Computed properties of ZrNbGe (I4/mmm)

ZrNbGe was modelled from ZrVGe (I4/mmm) by replacing V by Nb.

How was it computed?
We optimised the atoms and lattice with plane-wave r2SCAN in VASP, keeping the symmetry. For comparison we relaxed it with PBEsol (GPAW) and the machine-learned potential MACE-MPA-0.

Computing times, on virtual CPUs of a shared AMD EPYC server
Method | k-points | One run
r2SCAN (VASP) | 10×10×10 | not given
r2SCAN (GPAW) | 10×10×10 | 14 min on 8 CPUs
PBEsol (GPAW) | 10×10×10 | 4 min on 8 CPUs
MACE-MPA-0 | n/a | under 1 s on 1 CPU
One run is the wall time to compute the 6-atom cell from scratch, at fixed geometry with those k-points, plus any analysis of its bands, orbitals and charges, which differs between methods.

The density of states is a broadened average over interpolated bands, and can be 20% or more from the value at the Fermi level itself.

Where are the atoms?
data_ZrNbGe
_symmetry_space_group_name_H-M 'I4/mmm'
_symmetry_Int_Tables_number 139
_cell_length_a 3.864
_cell_length_b 3.864
_cell_length_c 14.95
_cell_angle_alpha 90
_cell_angle_beta 90
_cell_angle_gamma 90
loop_
_atom_site_label
_atom_site_fract_x
_atom_site_fract_y
_atom_site_fract_z
Nb1 0 0.5 0
Ge1 0 0 0.3652
Zr1 0 0 0.177

What does the calculation predict?
Property | r2SCAN | PBEsol | MACE-MPA-0
Formation energy (eV/atom) | −0.784 | −0.769 | −0.713
Volume per atom (Å³) | 18.60 | 18.09 | 18.83
Bulk modulus (GPa) | n/a | n/a | 151
Density of states at E_F (states/eV per atom) | 0.46 | 0.47 | n/a

It has no band gap in r2SCAN, and the states at the Fermi level are mainly Nb d and Zr d.

What is known of its stability?
At 0 K, MACE-MPA-0 finds it unstable, with imaginary vibration in a supercell of 24 atoms (down to 60i cm⁻¹).